Relaxed structures: Sc2Rh4Cu2B

In Sc2Rh4Cu2B, every Cu atom was replaced by Zn, Pd, Ag or Au. Each began in the structure of Sc2Rh4Cu2B, and the atoms and the lattice relaxed within its symmetry.

Sc2Rh4Cu2B (I4/mmm), relaxed in PBEsol:
{"group": "I4/mmm", "cell": {"a": 5.671, "c": 7.482}, "sites": [["B", "2a", 0, 0, 0], ["Cu", "4e", 0, 0, 0.2676], ["Rh", "8h", 0.2451, 0.2451, 0.5], ["Sc", "4d", 0, 0.5, 0.25]]}

Sc2Rh4Cu2B (I4/mmm), relaxed in r2SCAN+SOC:
{"group": "I4/mmm", "cell": {"a": 5.715, "c": 7.494}, "sites": [["B", "2a", 0, 0, 0], ["Cu", "4e", 0, 0, 0.2688], ["Rh", "8h", 0.246, 0.246, 0.5], ["Sc", "4d", 0, 0.5, 0.25]]}

Sc2Rh4Zn2B (I4/mmm), relaxed in PBEsol:
{"group": "I4/mmm", "cell": {"a": 5.826, "c": 7.381}, "sites": [["B", "2a", 0, 0, 0], ["Rh", "8h", 0.2487, 0.2487, 0], ["Sc", "4d", 0, 0.5, 0.25], ["Zn", "4e", 0, 0, 0.2871]]}

Sc2Rh4Zn2B (I4/mmm), relaxed in r2SCAN+SOC:
{"group": "I4/mmm", "cell": {"a": 5.879, "c": 7.38}, "sites": [["B", "2a", 0, 0, 0], ["Rh", "8h", 0.2472, 0.2472, 0], ["Sc", "4d", 0, 0.5, 0.25], ["Zn", "4e", 0, 0, 0.2905]]}

Sc2Rh4Pd2B (I4/mmm), relaxed in PBEsol:
{"group": "I4/mmm", "cell": {"a": 5.643, "c": 7.939}, "sites": [["B", "2a", 0, 0, 0], ["Pd", "4e", 0, 0, 0.2608], ["Rh", "8h", 0.2434, 0.2434, 0.5], ["Sc", "4d", 0, 0.5, 0.25]]}

Sc2Rh4Pd2B (I4/mmm), relaxed in r2SCAN+SOC:
{"group": "I4/mmm", "cell": {"a": 5.678, "c": 7.991}, "sites": [["B", "2a", 0, 0, 0], ["Pd", "4e", 0, 0, 0.2608], ["Rh", "8h", 0.244, 0.244, 0.5], ["Sc", "4d", 0, 0.5, 0.25]]}

Sc2Rh4Ag2B (I4/mmm), relaxed in PBEsol:
{"group": "I4/mmm", "cell": {"a": 5.762, "c": 7.884}, "sites": [["Ag", "4e", 0, 0, 0.2702], ["B", "2a", 0, 0, 0], ["Rh", "8h", 0.2493, 0.2493, 0.5], ["Sc", "4d", 0, 0.5, 0.25]]}

Sc2Rh4Ag2B (I4/mmm), relaxed in r2SCAN+SOC:
{"group": "I4/mmm", "cell": {"a": 5.817, "c": 7.899}, "sites": [["Ag", "4e", 0, 0, 0.2725], ["B", "2a", 0, 0, 0], ["Rh", "8h", 0.2489, 0.2489, 0], ["Sc", "4d", 0, 0.5, 0.25]]}

Sc2Rh4Au2B (I4/mmm), relaxed in PBEsol:
{"group": "I4/mmm", "cell": {"a": 5.742, "c": 7.964}, "sites": [["Au", "4e", 0, 0, 0.2664], ["B", "2a", 0, 0, 0], ["Rh", "8h", 0.2474, 0.2474, 0.5], ["Sc", "4d", 0, 0.5, 0.25]]}

Sc2Rh4Au2B (I4/mmm), relaxed in r2SCAN+SOC:
{"group": "I4/mmm", "cell": {"a": 5.778, "c": 7.994}, "sites": [["Au", "4e", 0, 0, 0.2667], ["B", "2a", 0, 0, 0], ["Rh", "8h", 0.2481, 0.2481, 0.5], ["Sc", "4d", 0, 0.5, 0.25]]}

Sc2Rh4Ag2B (I4/mmm), held on the lattice of Sc2Rh4Cu2B, relaxed in r2SCAN:
{"group": "I4/mmm", "cell": {"a": 5.716, "c": 7.492}, "sites": [["Ag", "4e", 0, 0, 0.2746], ["B", "2a", 0, 0, 0], ["Rh", "8h", 0.2488, 0.2488, 0], ["Sc", "4d", 0, 0.5, 0.25]]}

Sc2Rh4Ag2B (I4/mmm), held on the lattice of Sc2Rh4Cu2B, relaxed in PBEsol:
{"group": "I4/mmm", "cell": {"a": 5.671, "c": 7.482}, "sites": [["Ag", "4e", 0, 0, 0.2727], ["B", "2a", 0, 0, 0], ["Rh", "8h", 0.2498, 0.2498, 0.5], ["Sc", "4d", 0, 0.5, 0.25]]}

Sc2Rh4Ag2B (I4/mmm), held on the lattice of Sc2Rh4Cu2B, relaxed in r2SCAN+SOC:
{"group": "I4/mmm", "cell": {"a": 5.715, "c": 7.494}, "sites": [["Ag", "4e", 0, 0, 0.2745], ["B", "2a", 0, 0, 0], ["Rh", "8h", 0.2489, 0.2489, 0], ["Sc", "4d", 0, 0.5, 0.25]]}
